Relaxed structures: Ga4TeSe2S

One point defect at a time was put into Ga4TeSe2S: Se vacancy (site 1 of 2); Ga-on-Se antisite (site 2 of 2); Ga vacancy (site 4 of 4). The perfect cell has 32 atoms. Its lattice was held, and the atoms relaxed.

Ga4TeSe2S (P3m1), relaxed in PBE+D3(BJ) (GPAW):
{"group": "P3m1", "cell": {"a": 3.816, "c": 15.975}, "sites": [["Ga", "1a", 0, 0, 0.6815], ["Ga", "1a", 0, 0, 0.8354], ["Ga", "1b", "1/3", "2/3", 0.1641], ["Ga", "1b", "1/3", "2/3", 0.317], ["S", "1b", "1/3", "2/3", 0.8974], ["Se", "1a", 0, 0, 0.0911], ["Se", "1b", "1/3", "2/3", 0.6084], ["Te", "1a", 0, 0, 0.405]]}

A neutral Se vacancy (site 1 of 2) in Ga4TeSe2S (P3m1), 32-atom cell, relaxed in PBE+D3(BJ) (GPAW):
{"group": "P3m1", "cell": {"a": 7.633, "c": 15.975}, "sites": [["Ga", "1a", 0, 0, 0.1645], ["Ga", "1a", 0, 0, 0.3175], ["Ga", "1b", "1/3", "2/3", 0.6772], ["Ga", "1b", "1/3", "2/3", 0.8307], ["Ga", "3d", 0.3017, 0.1508, 0.6775], ["Ga", "3d", 0.3274, 0.1637, 0.8339], ["Ga", "3d", 0.5002, 0.0004, 0.3194], ["Ga", "3d", 0.5003, 0.0005, 0.1662], ["S", "1a", 0, 0, 0.9012], ["S", "3d", 0.0005, 0.5003, 0.8935], ["Se", "1b", "1/3", "2/3", 0.0935], ["Se", "3d", 0.3344, 0.1672, 0.0926], ["Se", "3d", 0.5018, 0.0036, 0.6089], ["Te", "1b", "1/3", "2/3", 0.4075], ["Te", "3d", 0.3313, 0.1657, 0.4078]]}

A neutral Ga-on-Se antisite (site 2 of 2) in Ga4TeSe2S (P3m1), 32-atom cell, relaxed in PBE+D3(BJ) (GPAW):
{"group": "P3m1", "cell": {"a": 7.633, "c": 15.975}, "sites": [["Ga", "1a", 0, 0, 0.1193], ["Ga", "1a", 0, 0, 0.6805], ["Ga", "1a", 0, 0, 0.8341], ["Ga", "1c", "2/3", "1/3", 0.1628], ["Ga", "1c", "2/3", "1/3", 0.3168], ["Ga", "3d", 0.0007, 0.5004, 0.8364], ["Ga", "3d", 0.0014, 0.5007, 0.6823], ["Ga", "3d", 0.1731, 0.3462, 0.3151], ["Ga", "3d", 0.1773, 0.3546, 0.1611], ["S", "1c", "2/3", "1/3", 0.8973], ["S", "3d", 0.1653, 0.3306, 0.8986], ["Se", "1c", "2/3", "1/3", 0.6102], ["Se", "3d", 0.167, 0.3339, 0.6083], ["Se", "3d", 0.5016, 0.0031, 0.0858], ["Te", "1a", 0, 0, 0.3952], ["Te", "3d", 0.5012, 0.0024, 0.4069]]}

A neutral Ga vacancy (site 4 of 4) in Ga4TeSe2S (P3m1), 32-atom cell, relaxed in PBE+D3(BJ) (GPAW):
31
Lattice="3.8163 -6.6101 0 -7.6327 0 0 0 0 -15.9747" pbc="T T T"
S -3.862 -2.543 -14.363
S 0.032 -2.543 -14.363
S -1.915 -5.714 -14.288
Ga -5.731 -1.461 -13.574
S 1.901 -6.153 -13.411
Ga -3.814 -4.574 -13.305
Ga -0.016 -4.574 -13.305
Ga -1.915 -0.438 -11.194
Ga -5.731 -0.889 -11.129
Ga -3.716 -4.15 -10.895
Ga -0.114 -4.15 -10.895
Se -3.673 -1.801 -10.028
Se -0.158 -1.801 -10.028
Se -1.915 -5.389 -9.698
Se 1.901 -5.066 -9.683
Te -3.816 -4.421 -6.464
Te -0.014 -4.421 -6.464
Te -5.731 -1.141 -6.486
Te -1.915 -1.123 -6.494
Ga 1.901 -5.537 -5.051
Ga -1.915 -5.55 -5.046
Ga -3.815 -2.215 -5.029
Ga -0.016 -2.215 -5.029
Ga -1.915 -5.567 -2.597
Ga 1.901 -5.562 -2.597
Ga -3.815 -2.238 -2.571
Ga -0.015 -2.238 -2.571
Se -3.82 -4.458 -1.441
Se -0.01 -4.458 -1.441
Se -5.731 -1.147 -1.42
Se -1.915 -1.137 -1.396
